Relaxed structures: In3Ga2PAs4

In In3Ga2PAs4, every In atom was replaced by Al or Sb. Each began in the structure of In3Ga2PAs4, and the atoms and the lattice relaxed within its symmetry.

In3Ga2PAs4 (Imm2), relaxed in r2SCAN (our DFT code):
{"group": "Imm2", "cell": {"a": 4.15, "b": 4.159, "c": 29.622}, "sites": [["As", "2b", 0, 0.5, 0.1902], ["As", "2b", 0, 0.5, 0.4049], ["As", "2b", 0, 0.5, 0.598], ["As", "2b", 0, 0.5, 0.7977], ["Ga", "2a", 0, 0, 0.1443], ["Ga", "2a", 0, 0, 0.5518], ["In", "2a", 0, 0, 0.3514], ["In", "2a", 0, 0, 0.7442], ["In", "2a", 0, 0, 0.9585], ["P", "2b", 0, 0.5, 0.009]]}

In3Ga2PAs4 (Imm2), relaxed in PBEsol (our DFT code):
{"group": "Imm2", "cell": {"a": 4.138, "b": 4.149, "c": 29.509}, "sites": [["As", "2b", 0, 0.5, 0.1902], ["As", "2b", 0, 0.5, 0.4049], ["As", "2b", 0, 0.5, 0.5978], ["As", "2b", 0, 0.5, 0.7978], ["Ga", "2a", 0, 0, 0.1443], ["Ga", "2a", 0, 0, 0.5516], ["In", "2a", 0, 0, 0.3515], ["In", "2a", 0, 0, 0.7443], ["In", "2a", 0, 0, 0.9586], ["P", "2b", 0, 0.5, 0.0089]]}

In3Ga2PAs4 (Imm2), relaxed in optPBE-vdW (VASP):
{"group": "Imm2", "cell": {"a": 4.222, "b": 4.233, "c": 30.122}, "sites": [["As", "2a", 0, 0, 0.1903], ["As", "2a", 0, 0, 0.405], ["As", "2a", 0, 0, 0.5977], ["As", "2a", 0, 0, 0.7979], ["Ga", "2b", 0, 0.5, 0.1442], ["Ga", "2b", 0, 0.5, 0.5515], ["In", "2b", 0, 0.5, 0.3516], ["In", "2b", 0, 0.5, 0.7444], ["In", "2b", 0, 0.5, 0.9586], ["P", "2a", 0, 0, 0.0088]]}

In3Ga2PAs4 (Imm2), relaxed in r2SCAN+SOC (our DFT code):
{"group": "Imm2", "cell": {"a": 4.149, "b": 4.158, "c": 29.615}, "sites": [["As", "2a", 0, 0, 0.1902], ["As", "2a", 0, 0, 0.4049], ["As", "2a", 0, 0, 0.598], ["As", "2a", 0, 0, 0.7977], ["Ga", "2b", 0, 0.5, 0.1443], ["Ga", "2b", 0, 0.5, 0.5518], ["In", "2b", 0, 0.5, 0.3514], ["In", "2b", 0, 0.5, 0.7443], ["In", "2b", 0, 0.5, 0.9585], ["P", "2a", 0, 0, 0.009]]}

In3Ga2PAs4 (Imm2), relaxed in HSE06 (our DFT code):
{"group": "Imm2", "cell": {"a": 4.155, "b": 4.164, "c": 29.625}, "sites": [["As", "2a", 0, 0, 0.1905], ["As", "2a", 0, 0, 0.4048], ["As", "2a", 0, 0, 0.5979], ["As", "2a", 0, 0, 0.7979], ["Ga", "2b", 0, 0.5, 0.1445], ["Ga", "2b", 0, 0.5, 0.5516], ["In", "2b", 0, 0.5, 0.3514], ["In", "2b", 0, 0.5, 0.7445], ["In", "2b", 0, 0.5, 0.9583], ["P", "2a", 0, 0, 0.0086]]}

In3Ga2PAs4 (Imm2), relaxed in LDA (CP2K):
{"group": "Imm2", "cell": {"a": 4.111, "b": 4.121, "c": 29.322}, "sites": [["As", "2b", 0, 0.5, 0.1903], ["As", "2b", 0, 0.5, 0.4049], ["As", "2b", 0, 0.5, 0.5979], ["As", "2b", 0, 0.5, 0.7978], ["Ga", "2a", 0, 0, 0.1443], ["Ga", "2a", 0, 0, 0.5516], ["In", "2a", 0, 0, 0.3515], ["In", "2a", 0, 0, 0.7443], ["In", "2a", 0, 0, 0.9585], ["P", "2b", 0, 0.5, 0.0089]]}

Al3Ga2PAs4 (Imm2), relaxed in r2SCAN (our DFT code):
{"group": "Imm2", "cell": {"a": 3.982, "b": 3.983, "c": 28.15}, "sites": [["Al", "2a", 0, 0, 0.1485], ["Al", "2a", 0, 0, 0.5471], ["Al", "2a", 0, 0, 0.7502], ["As", "2b", 0, 0.5, 0.1994], ["As", "2b", 0, 0.5, 0.402], ["As", "2b", 0, 0.5, 0.5978], ["As", "2b", 0, 0.5, 0.8008], ["Ga", "2a", 0, 0, 0.3516], ["Ga", "2a", 0, 0, 0.9526], ["P", "2b", 0, 0.5, 0]]}

Al3Ga2PAs4 (Imm2), relaxed in PBEsol (our DFT code):
{"group": "Imm2", "cell": {"a": 3.978, "b": 3.979, "c": 28.118}, "sites": [["Al", "2a", 0, 0, 0.1485], ["Al", "2a", 0, 0, 0.5469], ["Al", "2a", 0, 0, 0.7502], ["As", "2b", 0, 0.5, 0.1994], ["As", "2b", 0, 0.5, 0.4021], ["As", "2b", 0, 0.5, 0.5977], ["As", "2b", 0, 0.5, 0.801], ["Ga", "2a", 0, 0, 0.3517], ["Ga", "2a", 0, 0, 0.9527], ["P", "2b", 0, 0.5, 0.9999]]}

Al3Ga2PAs4 (Imm2), relaxed in r2SCAN+SOC (our DFT code):
{"group": "Imm2", "cell": {"a": 3.982, "b": 3.983, "c": 28.149}, "sites": [["Al", "2a", 0, 0, 0.1485], ["Al", "2a", 0, 0, 0.5471], ["Al", "2a", 0, 0, 0.7502], ["As", "2b", 0, 0.5, 0.1994], ["As", "2b", 0, 0.5, 0.402], ["As", "2b", 0, 0.5, 0.5978], ["As", "2b", 0, 0.5, 0.8008], ["Ga", "2a", 0, 0, 0.3516], ["Ga", "2a", 0, 0, 0.9526], ["P", "2b", 0, 0.5, 0]]}

Al3Ga2PAs4 (Imm2), relaxed in LDA (CP2K):
{"group": "Imm2", "cell": {"a": 3.95, "b": 3.95, "c": 27.911}, "sites": [["Al", "2a", 0, 0, 0.1485], ["Al", "2a", 0, 0, 0.547], ["Al", "2a", 0, 0, 0.7502], ["As", "2b", 0, 0.5, 0.1994], ["As", "2b", 0, 0.5, 0.4021], ["As", "2b", 0, 0.5, 0.5977], ["As", "2b", 0, 0.5, 0.8008], ["Ga", "2a", 0, 0, 0.3516], ["Ga", "2a", 0, 0, 0.9527], ["P", "2b", 0, 0.5, 0]]}

Sb3Ga2PAs4 (Imm2), unstable to distortion according to a learned potential, relaxed in PBEsol (our DFT code):
{"group": "Imm2", "cell": {"a": 3.942, "b": 3.976, "c": 34.128}, "sites": [["As", "2a", 0, 0, 0.1818], ["As", "2a", 0, 0, 0.4066], ["As", "2a", 0, 0, 0.5979], ["As", "2a", 0, 0, 0.7956], ["Ga", "2b", 0, 0.5, 0.1401], ["Ga", "2b", 0, 0.5, 0.5561], ["P", "2a", 0, 0, 0.0174], ["Sb", "2b", 0, 0.5, 0.3513], ["Sb", "2b", 0, 0.5, 0.7369], ["Sb", "2b", 0, 0.5, 0.9663]]}

Sb3Ga2PAs4 (Imm2), unstable to distortion according to a learned potential, relaxed in optPBE-vdW (VASP):
{"group": "Imm2", "cell": {"a": 4.058, "b": 4.095, "c": 34.583}, "sites": [["As", "2a", 0, 0, 0.1817], ["As", "2a", 0, 0, 0.4065], ["As", "2a", 0, 0, 0.5978], ["As", "2a", 0, 0, 0.7959], ["Ga", "2b", 0, 0.5, 0.14], ["Ga", "2b", 0, 0.5, 0.556], ["P", "2a", 0, 0, 0.0175], ["Sb", "2b", 0, 0.5, 0.3513], ["Sb", "2b", 0, 0.5, 0.7365], ["Sb", "2b", 0, 0.5, 0.9668]]}

Sb3Ga2PAs4 (Imm2), unstable to distortion according to a learned potential, relaxed in r2SCAN+SOC (our DFT code):
{"group": "Imm2", "cell": {"a": 3.971, "b": 3.998, "c": 34.335}, "sites": [["As", "2a", 0, 0, 0.1811], ["As", "2a", 0, 0, 0.4057], ["As", "2a", 0, 0, 0.5981], ["As", "2a", 0, 0, 0.7963], ["Ga", "2b", 0, 0.5, 0.1398], ["Ga", "2b", 0, 0.5, 0.5566], ["P", "2a", 0, 0, 0.0183], ["Sb", "2b", 0, 0.5, 0.3512], ["Sb", "2b", 0, 0.5, 0.7357], ["Sb", "2b", 0, 0.5, 0.9674]]}

Sb3Ga2PAs4 (Imm2), unstable to distortion according to a learned potential, relaxed in HSE06 (our DFT code):
{"group": "Imm2", "cell": {"a": 3.969, "b": 3.992, "c": 34.351}, "sites": [["As", "2b", 0, 0.5, 0.1816], ["As", "2b", 0, 0.5, 0.4048], ["As", "2b", 0, 0.5, 0.5981], ["As", "2b", 0, 0.5, 0.7971], ["Ga", "2a", 0, 0, 0.14], ["Ga", "2a", 0, 0, 0.5563], ["P", "2b", 0, 0.5, 0.0178], ["Sb", "2a", 0, 0, 0.3512], ["Sb", "2a", 0, 0, 0.7355], ["Sb", "2a", 0, 0, 0.9675]]}

Sb3Ga2PAs4 (Imm2), unstable to distortion according to a learned potential, relaxed in LDA (CP2K):
{"group": "Imm2", "cell": {"a": 3.92, "b": 3.951, "c": 33.96}, "sites": [["As", "2b", 0, 0.5, 0.1817], ["As", "2b", 0, 0.5, 0.4067], ["As", "2b", 0, 0.5, 0.598], ["As", "2b", 0, 0.5, 0.7955], ["Ga", "2a", 0, 0, 0.14], ["Ga", "2a", 0, 0, 0.5562], ["P", "2b", 0, 0.5, 0.0176], ["Sb", "2a", 0, 0, 0.3512], ["Sb", "2a", 0, 0, 0.7368], ["Sb", "2a", 0, 0, 0.9662]]}
